Relaxed structures: Pt2Ni5

Films of Pt2Ni5 were cut with (001) or (101) faces. Each has the bulk's composition, and bare surfaces. Indices refer to the conventional cell of the ordered crystal (I4/mmm). On the cubic axes of the simpler crystal in which Ni and Pt aren't told apart, (001) is of the type {100} and (101) is of the type {771}. The in-plane lattice was held at the bulk's, and all atoms relaxed.

The (001) surface of Pt2Ni5 (I4/mmm), 12.0 Å film, spin-polarized, relaxed in PBEsol:
7
Lattice="2.636 0 0 0 2.636 0 0 0 22.8428" pbc="T T F"
Pt 1.318 1.318 6.529
Ni 0 0 8.3
Ni 1.318 1.318 9.863
Ni 0 0 11.421
Ni 1.318 1.318 12.98
Ni 0 0 14.542
Pt 1.318 1.318 16.314

The (101) surface of Pt2Ni5 (I4/mmm), 7.9 Å film, spin-polarized, relaxed in PBEsol:
21
Lattice="2.636 0 0 -1.318 12.0258 0 0 0 20.519" pbc="T T F"
Ni 0 1.52 6.807
Pt 0 4.809 6.876
Ni 0 8.851 7.47
Ni 0 11.785 7.765
Ni 1.318 2.991 8.096
Pt 1.318 6.825 8.16
Ni 1.318 10.164 8.898
Ni 0 1.276 9.17
Pt 0 4.656 9.532
Ni 0 8.392 9.86
Ni 0 11.592 10.26
Ni 1.318 2.767 10.659
Pt 1.318 6.503 10.987
Ni 1.318 9.883 11.349
Ni 0 0.995 11.621
Pt 0 4.334 12.359
Ni 0 8.168 12.423
Ni 0 11.4 12.754
Ni 1.318 2.309 13.049
Pt 1.318 6.35 13.643
Ni 1.318 9.639 13.712
